Relaxed structures: KCrH3

In KCrH3, every Cr atom was replaced by Mn, Cu or Sn. Each began in the structure of KCrH3, and the atoms and the lattice relaxed within its symmetry.

KCrH3 (Pm-3m), spin-polarized, relaxed in PBE (GPAW):
{"group": "Pm-3m", "cell": {"a": 3.9}, "sites": [["Cr", "1b", 0.5, 0.5, 0.5], ["H", "3c", 0, 0.5, 0.5], ["K", "1a", 0, 0, 0]]}

KCrH3 (Pm-3m), spin-polarized, relaxed in r2SCAN (VASP):
{"group": "Pm-3m", "cell": {"a": 3.887}, "sites": [["Cr", "1b", 0.5, 0.5, 0.5], ["H", "3c", 0, 0.5, 0.5], ["K", "1a", 0, 0, 0]]}

KCrH3 (Pm-3m), spin-polarized, relaxed in LDA (CP2K):
{"group": "Pm-3m", "cell": {"a": 3.762}, "sites": [["Cr", "1b", 0.5, 0.5, 0.5], ["H", "3c", 0, 0.5, 0.5], ["K", "1a", 0, 0, 0]]}

KMnH3 (Pm-3m), spin-polarized, relaxed in PBEsol (VASP):
{"group": "Pm-3m", "cell": {"a": 3.802}, "sites": [["H", "3c", 0, 0.5, 0.5], ["K", "1a", 0, 0, 0], ["Mn", "1b", 0.5, 0.5, 0.5]]}

KMnH3 (Pm-3m), spin-polarized, relaxed in LDA (CP2K):
{"group": "Pm-3m", "cell": {"a": 3.712}, "sites": [["H", "3c", 0, 0.5, 0.5], ["K", "1a", 0, 0, 0], ["Mn", "1b", 0.5, 0.5, 0.5]]}

KCuH3 (Pm-3m), unstable to distortion according to a learned potential, relaxed in PBE (GPAW):
{"group": "Pm-3m", "cell": {"a": 3.732}, "sites": [["Cu", "1b", 0.5, 0.5, 0.5], ["H", "3c", 0, 0.5, 0.5], ["K", "1a", 0, 0, 0]]}

KCuH3 (Pm-3m), unstable to distortion according to a learned potential, relaxed in r2SCAN (VASP):
{"group": "Pm-3m", "cell": {"a": 3.692}, "sites": [["Cu", "1b", 0.5, 0.5, 0.5], ["H", "3c", 0, 0.5, 0.5], ["K", "1a", 0, 0, 0]]}

KCuH3 (Pm-3m), unstable to distortion according to a learned potential, relaxed in LDA (CP2K):
{"group": "Pm-3m", "cell": {"a": 3.608}, "sites": [["Cu", "1b", 0.5, 0.5, 0.5], ["H", "3c", 0, 0.5, 0.5], ["K", "1a", 0, 0, 0]]}

KSnH3 (Pm-3m), unstable to distortion according to a learned potential, relaxed in PBEsol (VASP):
{"group": "Pm-3m", "cell": {"a": 4.295}, "sites": [["H", "3c", 0, 0.5, 0.5], ["K", "1a", 0, 0, 0], ["Sn", "1b", 0.5, 0.5, 0.5]]}

KSnH3 (Pm-3m), unstable to distortion according to a learned potential, relaxed in LDA (CP2K):
{"group": "Pm-3m", "cell": {"a": 4.18}, "sites": [["H", "3c", 0, 0.5, 0.5], ["K", "1a", 0, 0, 0], ["Sn", "1b", 0.5, 0.5, 0.5]]}

KCuH3 (Pm-3m), held on the lattice of KCrH3, relaxed in PBEsol (VASP):
{"group": "Pm-3m", "cell": {"a": 3.845}, "sites": [["Cu", "1b", 0.5, 0.5, 0.5], ["H", "3c", 0, 0.5, 0.5], ["K", "1a", 0, 0, 0]]}

KCuH3 (Pm-3m), held on the lattice of KCrH3, relaxed in LDA (CP2K):
{"group": "Pm-3m", "cell": {"a": 3.762}, "sites": [["Cu", "1b", 0.5, 0.5, 0.5], ["H", "3c", 0, 0.5, 0.5], ["K", "1a", 0, 0, 0]]}
